Relaxed structures: Co3Al4

Films of Co3Al4 with (0001) faces were cut to different thicknesses. Each has the bulk's composition, and bare surfaces. The in-plane lattice was held at the bulk's, and all atoms relaxed.

The (0001) surface of Co3Al4 (R-3m), 6.4 Å film, relaxed in r2SCAN:
7
Lattice="4.0008 0 0 -2.0004 3.4648 0 0 0 17.9385" pbc="T T F"
Al 2 1.155 6.572
Co 0 0 7.455
Al 0 2.31 8.053
Co 2 1.155 8.969
Al 0 0 9.885
Co 0 2.31 10.483
Al 2 1.155 11.366

The (0001) surface of Co3Al4 (R-3m), 6.4 Å film, relaxed in PBEsol:
7
Lattice="3.9981 0 0 -1.999 3.4624 0 0 0 17.9385" pbc="T T F"
Al 1.999 1.154 6.566
Co 0 0 7.452
Al 0 2.308 8.058
Co 1.999 1.154 8.969
Al 0 0 9.88
Co 0 2.308 10.486
Al 1.999 1.154 11.372

The (0001) surface of Co3Al4 (R-3m), 12.8 Å film, relaxed in r2SCAN:
14
Lattice="4.0008 0 0 -2.0004 3.4648 0 0 0 24.3316" pbc="T T F"
Al 2 1.155 6.587
Co 0 0 7.448
Al 0 2.31 8.017
Co 2 1.155 9.017
Al 0 0 9.858
Co 0 2.31 10.458
Al 2 1.155 11.45
Al 0 2.31 12.882
Co 2 1.155 13.874
Al 0 0 14.474
Co 0 2.31 15.314
Al 2 1.155 16.314
Co 0 0 16.884
Al 0 2.31 17.745

The (0001) surface of Co3Al4 (R-3m), 12.8 Å film, relaxed in PBEsol:
14
Lattice="3.9981 0 0 -1.999 3.4624 0 0 0 24.3316" pbc="T T F"
Al 1.999 1.154 6.58
Co 0 0 7.448
Al 0 2.308 8.025
Co 1.999 1.154 9.019
Al 0 0 9.862
Co 0 2.308 10.458
Al 1.999 1.154 11.451
Al 0 2.308 12.88
Co 1.999 1.154 13.874
Al 0 0 14.47
Co 0 2.308 15.313
Al 1.999 1.154 16.307
Co 0 0 16.884
Al 0 2.308 17.752

The (0001) surface of Co3Al4 (R-3m), 19.2 Å film, relaxed in r2SCAN:
21
Lattice="4.0008 0 0 -2.0004 3.4648 0 0 0 30.7248" pbc="T T F"
Al 2 1.155 6.587
Co 0 0 7.445
Al 0 2.31 8.015
Co 2 1.155 9.018
Al 0 0 9.852
Co 0 2.31 10.451
Al 2 1.155 11.448
Al 0 2.31 12.894
Co 2 1.155 13.856
Al 0 0 14.446
Co 0 2.31 15.362
Al 2 1.155 16.279
Co 0 0 16.869
Al 0 2.31 17.831
Al 0 0 19.277
Co 0 2.31 20.273
Al 2 1.155 20.873
Co 0 0 21.707
Al 0 2.31 22.71
Co 2 1.155 23.28
Al 0 0 24.138

The (0001) surface of Co3Al4 (R-3m), 19.2 Å film, relaxed in PBEsol:
21
Lattice="3.9981 0 0 -1.999 3.4624 0 0 0 30.7248" pbc="T T F"
Al 1.999 1.154 6.582
Co 0 0 7.447
Al 0 2.308 8.026
Co 1.999 1.154 9.023
Al 0 0 9.86
Co 0 2.308 10.456
Al 1.999 1.154 11.453
Al 0 2.308 12.894
Co 1.999 1.154 13.86
Al 0 0 14.442
Co 0 2.308 15.362
Al 1.999 1.154 16.283
Co 0 0 16.865
Al 0 2.308 17.831
Al 0 0 19.272
Co 0 2.308 20.268
Al 1.999 1.154 20.865
Co 0 0 21.702
Al 0 2.308 22.699
Co 1.999 1.154 23.278
Al 0 0 24.143
